Relaxed structures: TaNbV2N4

In TaNbV2N4, one Ta atom in 4 was replaced by Ru or Hf. All runs used one cell of 32 atoms, in which the atoms and the lattice relaxed.

TaNbV2N4 (P-6m2), relaxed in r2SCAN:
{"group": "P-6m2", "cell": {"a": 2.876, "c": 10.742}, "sites": [["N", "2i", "2/3", "1/3", 0.1324], ["N", "2i", "2/3", "1/3", 0.3687], ["Nb", "1c", "1/3", "2/3", 0], ["Ta", "1d", "1/3", "2/3", 0.5], ["V", "2g", 0, 0, 0.2495]]}

TaNbV2N4 (P-6m2), relaxed in PBEsol:
{"group": "P-6m2", "cell": {"a": 2.865, "c": 10.625}, "sites": [["N", "2h", "1/3", "2/3", 0.1322], ["N", "2h", "1/3", "2/3", 0.3683], ["Nb", "1e", "2/3", "1/3", 0], ["Ta", "1f", "2/3", "1/3", 0.5], ["V", "2g", 0, 0, 0.2494]]}

TaNbV2N4 (P-6m2), relaxed in r2SCAN+SOC:
{"group": "P-6m2", "cell": {"a": 2.875, "c": 10.741}, "sites": [["N", "2i", "2/3", "1/3", 0.1324], ["N", "2i", "2/3", "1/3", 0.3688], ["Nb", "1c", "1/3", "2/3", 0], ["Ta", "1d", "1/3", "2/3", 0.5], ["V", "2g", 0, 0, 0.2496]]}

TaNbV2N4 (P-6m2), relaxed in HSE06:
{"group": "P-6m2", "cell": {"a": 2.854, "c": 10.705}, "sites": [["N", "2i", "2/3", "1/3", 0.1324], ["N", "2i", "2/3", "1/3", 0.3676], ["Nb", "1c", "1/3", "2/3", 0], ["Ta", "1d", "1/3", "2/3", 0.5], ["V", "2g", 0, 0, 0.2493]]}

TaNbV2N4 (P-6m2), relaxed in HISS+SOC:
{"group": "P-6m2", "cell": {"a": 2.847, "c": 10.671}, "sites": [["N", "2i", "2/3", "1/3", 0.1323], ["N", "2i", "2/3", "1/3", 0.3678], ["Nb", "1c", "1/3", "2/3", 0], ["Ta", "1d", "1/3", "2/3", 0.5], ["V", "2g", 0, 0, 0.2493]]}

Ru substituting for Ta in TaNbV2N4 (P-6m2), 1 in 4, relaxed in r2SCAN:
{"group": "P-6m2", "cell": {"a": 5.744, "c": 10.714}, "sites": [["N", "2i", "2/3", "1/3", 0.1335], ["N", "2i", "2/3", "1/3", 0.3724], ["N", "6n", 0.1658, 0.3316, 0.1331], ["N", "6n", 0.1689, 0.3379, 0.3694], ["Nb", "1a", 0, 0, 0], ["Nb", "3j", 0, 0.5, 0], ["Ru", "1b", 0, 0, 0.5], ["Ta", "3k", 0.0068, 0.5034, 0.5], ["V", "2h", "1/3", "2/3", 0.2474], ["V", "6n", 0.3333, 0.1666, 0.251]]}

Ru substituting for Ta in TaNbV2N4 (P-6m2), 1 in 4, relaxed in PBEsol:
{"group": "P-6m2", "cell": {"a": 5.721, "c": 10.598}, "sites": [["N", "2i", "2/3", "1/3", 0.1333], ["N", "2i", "2/3", "1/3", 0.3713], ["N", "6n", 0.1657, 0.3314, 0.1329], ["N", "6n", 0.1684, 0.3369, 0.3686], ["Nb", "1a", 0, 0, 0], ["Nb", "3j", 0, 0.5, 0], ["Ru", "1b", 0, 0, 0.5], ["Ta", "3k", 0.0056, 0.5028, 0.5], ["V", "2h", "1/3", "2/3", 0.2467], ["V", "6n", 0.3331, 0.1665, 0.2507]]}

Ru substituting for Ta in TaNbV2N4 (P-6m2), 1 in 4, relaxed in r2SCAN+SOC:
{"group": "P-6m2", "cell": {"a": 5.743, "c": 10.714}, "sites": [["N", "2i", "2/3", "1/3", 0.1335], ["N", "2i", "2/3", "1/3", 0.3725], ["N", "6n", 0.1658, 0.3316, 0.1331], ["N", "6n", 0.1689, 0.3378, 0.3694], ["Nb", "1a", 0, 0, 0], ["Nb", "3j", 0, 0.5, 0], ["Ru", "1b", 0, 0, 0.5], ["Ta", "3k", 0.0068, 0.5034, 0.5], ["V", "2h", "1/3", "2/3", 0.2475], ["V", "6n", 0.3333, 0.1667, 0.251]]}

Ru substituting for Ta in TaNbV2N4 (P-6m2), 1 in 4, relaxed in HSE06:
{"group": "P-6m2", "cell": {"a": 5.702, "c": 10.66}, "sites": [["N", "2i", "2/3", "1/3", 0.1334], ["N", "2i", "2/3", "1/3", 0.3719], ["N", "6n", 0.1659, 0.3317, 0.1332], ["N", "6n", 0.168, 0.336, 0.3694], ["Nb", "1a", 0, 0, 0], ["Nb", "3j", 0.0001, 0.5001, 0], ["Ru", "1b", 0, 0, 0.5], ["Ta", "3k", 0.0071, 0.5035, 0.5], ["V", "2h", "1/3", "2/3", 0.2479], ["V", "6n", 0.3335, 0.1668, 0.2508]]}

Ru substituting for Ta in TaNbV2N4 (P-6m2), 1 in 4, relaxed in HISS+SOC:
{"group": "P-6m2", "cell": {"a": 5.691, "c": 10.639}, "sites": [["N", "2i", "2/3", "1/3", 0.1336], ["N", "2i", "2/3", "1/3", 0.3725], ["N", "6n", 0.166, 0.3319, 0.1326], ["N", "6n", 0.1723, 0.3445, 0.3681], ["Nb", "1a", 0, 0, 0], ["Nb", "3j", 0, 0.5, 0], ["Ru", "1b", 0, 0, 0.5], ["Ta", "3k", 0.0087, 0.5044, 0.5], ["V", "2h", "1/3", "2/3", 0.2468], ["V", "6n", 0.3335, 0.1667, 0.2512]]}

Hf substituting for Ta in TaNbV2N4 (P-6m2), 1 in 4, relaxed in r2SCAN:
{"group": "P-6m2", "cell": {"a": 5.772, "c": 10.726}, "sites": [["Hf", "1b", 0, 0, 0.5], ["N", "2i", "2/3", "1/3", 0.1324], ["N", "2i", "2/3", "1/3", 0.3688], ["N", "6n", 0.1664, 0.3329, 0.132], ["N", "6n", 0.1693, 0.3387, 0.3669], ["Nb", "1a", 0, 0, 0], ["Nb", "3j", 0.5, 0, 0], ["Ta", "3k", 0.5005, 0.0009, 0.5], ["V", "2h", "1/3", "2/3", 0.2497], ["V", "6n", 0.3337, 0.1669, 0.2499]]}

Hf substituting for Ta in TaNbV2N4 (P-6m2), 1 in 4, relaxed in PBEsol:
{"group": "P-6m2", "cell": {"a": 5.749, "c": 10.612}, "sites": [["Hf", "1b", 0, 0, 0.5], ["N", "2i", "2/3", "1/3", 0.1322], ["N", "2i", "2/3", "1/3", 0.3684], ["N", "6n", 0.1664, 0.3329, 0.1318], ["N", "6n", 0.1694, 0.3388, 0.3666], ["Nb", "1a", 0, 0, 0], ["Nb", "3j", 0.5, 0.0001, 0], ["Ta", "3k", 0.5003, 0.0006, 0.5], ["V", "2h", "1/3", "2/3", 0.2492], ["V", "6n", 0.3336, 0.1668, 0.2498]]}

Hf substituting for Ta in TaNbV2N4 (P-6m2), 1 in 4, relaxed in r2SCAN+SOC:
{"group": "P-6m2", "cell": {"a": 5.771, "c": 10.726}, "sites": [["Hf", "1b", 0, 0, 0.5], ["N", "2i", "2/3", "1/3", 0.1325], ["N", "2i", "2/3", "1/3", 0.3688], ["N", "6n", 0.1664, 0.3329, 0.132], ["N", "6n", 0.1693, 0.3387, 0.367], ["Nb", "1a", 0, 0, 0], ["Nb", "3j", 0.5, 0.0001, 0], ["Ta", "3k", 0.5005, 0.001, 0.5], ["V", "2h", "1/3", "2/3", 0.2497], ["V", "6n", 0.3337, 0.1668, 0.2499]]}

Hf substituting for Ta in TaNbV2N4 (P-6m2), 1 in 4, relaxed in HSE06:
{"group": "P-6m2", "cell": {"a": 5.731, "c": 10.681}, "sites": [["Hf", "1b", 0, 0, 0.5], ["N", "2i", "2/3", "1/3", 0.1325], ["N", "2i", "2/3", "1/3", 0.3677], ["N", "6n", 0.1664, 0.3328, 0.1319], ["N", "6n", 0.1694, 0.3388, 0.3657], ["Nb", "1a", 0, 0, 0], ["Nb", "3j", 0.5, 0.0001, 0], ["Ta", "3k", 0.5005, 0.0011, 0.5], ["V", "2h", "1/3", "2/3", 0.2494], ["V", "6n", 0.334, 0.167, 0.2495]]}

Hf substituting for Ta in TaNbV2N4 (P-6m2), 1 in 4, relaxed in HISS+SOC:
{"group": "P-6m2", "cell": {"a": 5.719, "c": 10.649}, "sites": [["Hf", "1b", 0, 0, 0.5], ["N", "2i", "2/3", "1/3", 0.1323], ["N", "2i", "2/3", "1/3", 0.368], ["N", "6n", 0.1665, 0.333, 0.1316], ["N", "6n", 0.1694, 0.3387, 0.3659], ["Nb", "1a", 0, 0, 0], ["Nb", "3j", 0.5, 0, 0], ["Ta", "3k", 0.5004, 0.0009, 0.5], ["V", "2h", "1/3", "2/3", 0.2498], ["V", "6n", 0.3336, 0.1668, 0.2495]]}
